Relaxed structures: NbAl3

Films of NbAl3 with (100) faces were cut to different thicknesses. Each has the bulk's composition, and bare surfaces. The in-plane lattice was held at the bulk's, and all atoms relaxed.

The (100) surface of NbAl3 (I4/mmm), 3.8 Å film, relaxed in PBEsol (GPAW):
8
Lattice="8.5719 0 0 0 3.8257 0 0 0 14.9116" pbc="T T F"
Al 2.187 0 6.525
Al 6.385 0 6.525
Nb 4.286 1.913 6.541
Al 0 1.913 6.595
Al 4.286 0 8.317
Nb 0 0 8.371
Al 2.099 1.913 8.386
Al 6.473 1.913 8.386

The (100) surface of NbAl3 (I4/mmm), 5.7 Å film, relaxed in PBEsol (GPAW):
12
Lattice="8.5719 0 0 0 3.8257 0 0 0 16.8231" pbc="T T F"
Al 2.227 0 6.478
Al 6.345 0 6.478
Al 0 1.913 6.54
Nb 4.286 1.913 6.552
Nb 0 0 8.412
Al 4.286 0 8.412
Al 2.154 1.913 8.412
Al 6.418 1.913 8.412
Al 2.227 0 10.345
Al 6.345 0 10.345
Al 0 1.913 10.283
Nb 4.286 1.913 10.271

The (100) surface of NbAl3 (I4/mmm), 7.6 Å film, relaxed in PBEsol (GPAW):
16
Lattice="8.5719 0 0 0 3.8257 0 0 0 18.7347" pbc="T T F"
Al 2.213 0 6.482
Al 6.359 0 6.482
Al 0 1.913 6.502
Nb 4.286 1.913 6.592
Nb 0 0 8.407
Al 4.286 0 8.433
Al 2.131 1.913 8.383
Al 6.441 1.913 8.383
Al 0 1.913 10.302
Nb 4.286 1.913 10.328
Al 2.155 0 10.351
Al 6.417 0 10.351
Nb 0 0 12.143
Al 4.286 0 12.232
Al 2.073 1.913 12.253
Al 6.499 1.913 12.253
